Crystal record: WSiGe (P4/mmm)

WSiGe was derived from WSi2 (I4/mmm) by making a 1 + 1 superlattice of Si and Ge (100) planes.

Our DFT code relaxed the cell in PBE, with our DFT code's soft PAW datasets, plane waves to 420 eV, Gaussian smearing of 0.1 eV. A copy was also relaxed with the machine-learned potential SevenNet-0 and PBEsol (VASP).

Computing times, on virtual CPUs of a shared Intel Xeon (Granite Rapids) server
Method | k-points | One run
PBE (our DFT code) | 12×12×5 | 53 s on 1 CPU
PBEsol (VASP) | 12×12×5 | not given
r2SCAN (VASP) | 12×12×5 | not given
SevenNet-0 | n/a | under 1 s on 1 CPU
One run is the wall time to compute the 6-atom cell from scratch, at fixed geometry with those k-points, plus any analysis of its bands, orbitals and charges, which differs between methods.

The density of states is a broadened average over interpolated bands, and can be 20% or more from the value at the Fermi level itself.

The crystal is tetragonal (P4/mmm). Its primitive cell in POSCAR format:
WSiGe
1.0
0 0 -3.286
0 -3.286 0
-8.0796 0 0
Ge Si W
2 2 2
Direct
0 0 0.3325
0 0 0.6675
0.5 0.5 0.8402
0.5 0.5 0.1598
0 0 0
0.5 0.5 0.5

Property | PBE | SevenNet-0 | PBEsol
Formation energy (eV/atom) | −0.104 | −0.169 | −0.209
Volume per atom (Å³) | 14.54 | 14.62 | 14.15
Bulk modulus (GPa) | 194 | 174 | 217
Density of states within 0.4 eV of E_F (states/eV per atom) | 0.21 | n/a | 0.20
Shear modulus (GPa) | 157 | 49 | 172
Debye temperature from elasticity (K) | 512 | 293 | 533

It has no band gap in PBE, and the states at the Fermi level are mainly W d.

At 0 K, PBE finds no imaginary vibration at the zone centre, though SevenNet-0 finds a vibration that is very soft or unstable.